Relaxed structures: MnGa4

One point defect at a time was put into MnGa4: Ga-on-Mn antisite; Ga vacancy; Mn interstitial. The perfect cell has 30 atoms. Its lattice was held, and the atoms relaxed.

MnGa4 (Im-3m), spin-polarized, relaxed in PBE (GPAW):
{"group": "Im-3m", "cell": {"a": 5.616}, "sites": [["Ga", "8c", 0.25, 0.25, 0.25], ["Mn", "2a", 0, 0, 0]]}

A neutral Ga-on-Mn antisite in MnGa4 (Im-3m), 30-atom cell, spin-polarized, relaxed in PBE (GPAW):
{"group": "P-3m1", "cell": {"a": 7.942, "c": 9.727}, "sites": [["Ga", "1a", 0, 0, 0], ["Ga", "2c", 0, 0, 0.2561], ["Ga", "2d", "1/3", "2/3", 0.4188], ["Ga", "2d", "1/3", "2/3", 0.9176], ["Ga", "6i", 0.0019, 0.501, 0.7499], ["Ga", "6i", 0.1664, 0.3327, 0.5845], ["Ga", "6i", 0.1717, 0.3434, 0.0861], ["Mn", "1b", 0, 0, 0.5], ["Mn", "2d", "1/3", "2/3", 0.1738], ["Mn", "2d", "1/3", "2/3", 0.6664]]}

A neutral Ga vacancy in MnGa4 (Im-3m), 30-atom cell, spin-polarized, relaxed in PBE (GPAW):
{"group": "P-3m1", "cell": {"a": 7.942, "c": 9.727}, "sites": [["Ga", "1b", 0, 0, 0.5], ["Ga", "2d", "1/3", "2/3", 0.168], ["Ga", "2d", "1/3", "2/3", 0.671], ["Ga", "3e", 0, 0.5, 0], ["Ga", "3f", 0, 0.5, 0.5], ["Ga", "6i", 0.1571, 0.3141, 0.8502], ["Ga", "6i", 0.1659, 0.3319, 0.3314], ["Mn", "2c", 0, 0, 0.2594], ["Mn", "2d", "1/3", "2/3", 0.4169], ["Mn", "2d", "1/3", "2/3", 0.9185]]}

A neutral Mn interstitial in MnGa4 (Im-3m), 30-atom cell, spin-polarized, relaxed in PBE (GPAW):
{"group": "C2/m", "cell": {"a": 13.756, "b": 7.942, "c": 9.727, "beta": 90.0}, "sites": [["Ga", "4i", 0.0002, 0.5, 0.2509], ["Ga", "4i", 0.0004, 0, 0.245], ["Ga", "4i", 0.1658, 0, 0.9146], ["Ga", "4i", 0.1661, 0.5, 0.9172], ["Ga", "4i", 0.1675, 0.5, 0.4198], ["Ga", "4i", 0.1678, 0, 0.4141], ["Ga", "8j", 0.084, 0.2499, 0.084], ["Ga", "8j", 0.0848, 0.2528, 0.5866], ["Ga", "8j", 0.2481, 0.2532, 0.748], ["Mn", "2b", 0, 0.5, 0], ["Mn", "2c", 0, 0, 0.5], ["Mn", "2d", 0, 0.5, 0.5], ["Mn", "4i", 0.1686, 0, 0.1613], ["Mn", "4i", 0.1703, 0, 0.6697]]}
